Hexagonal Ti6RuTe2 from first principles

Ti6RuTe2 was derived from Ti6PtTe2 (P-62m) by replacing Pt by Ru.

Method
r2SCAN: meta-GGA DFT (our DFT code), gave the structure
HSE06: hybrid DFT (our DFT code), at the r2SCAN geometry
PBEsol: plane-wave DFT (our DFT code), relaxed for itself
PBEsol+SOC: plane-wave DFT (VASP), at the r2SCAN geometry

Computing times, on virtual CPUs of a shared AMD EPYC server
Method | k-points | One run
r2SCAN (our DFT code) | 5×5×9 | 46 s on 1 CPU
PBEsol (our DFT code) | 5×5×9 | 27 s on 1 CPU
PBEsol+SOC (VASP) | 5×5×9 | not given
SCAN (VASP) | 5×5×9 | not given
mBEEF (VASP) | 5×5×9 | not given
HSE06 (our DFT code) | 5×5×9 | 62 s on 6 CPUs
One run is the wall time to compute the 9-atom cell from scratch, at fixed geometry with those k-points, plus any analysis of its bands, orbitals and charges, which differs between methods.

HSE06 tends to make a metal's bands too wide and its moments too large, so a GGA is often nearer to measurement. The density of states is a broadened average over interpolated bands, and can be 20% or more from the value at the Fermi level itself.

Structure
The crystal is hexagonal (P-62m). Its primitive cell in extended XYZ format, in Å:
9
Lattice="7.3462 0 0 -3.6731 6.362 0 0 0 3.4294" pbc="T T T"
Ti 2.943 0 0
Ti 2.202 3.813 0
Ti -1.472 2.549 0
Ti 5.519 0 1.715
Ti 0.914 1.583 1.715
Ti -2.759 4.779 1.715
Te 0 4.241 1.715
Te 3.673 2.121 1.715
Ru 0 0 0

Properties
Property | Method and value
Formation energy (eV/atom) | r2SCAN gives −0.486, PBEsol gives −0.476
Volume per atom (Å³) | r2SCAN gives 17.81, PBEsol gives 17.32
Bulk modulus (GPa) | PBEsol gives 136
Density of states at E_F (states/eV per atom) | r2SCAN gives 0.94, HSE06 gives 0.64, PBEsol gives 1.01, PBEsol+SOC gives 1.08
Shear modulus (GPa) | PBEsol gives 60
Debye temperature from elasticity (K) | PBEsol gives 382
Highest phonon at Γ (cm⁻¹) | PBEsol gives 305

It has no band gap in r2SCAN, and the states at the Fermi level are mainly Ti d. It has none in HSE06 either. The machine-learned potential PET-OMat-S disagrees on the shear modulus, giving 35 GPa.

Stability
At 0 K, PBEsol finds an imaginary vibration in a supercell of 144 atoms, which may only come from too few k-points.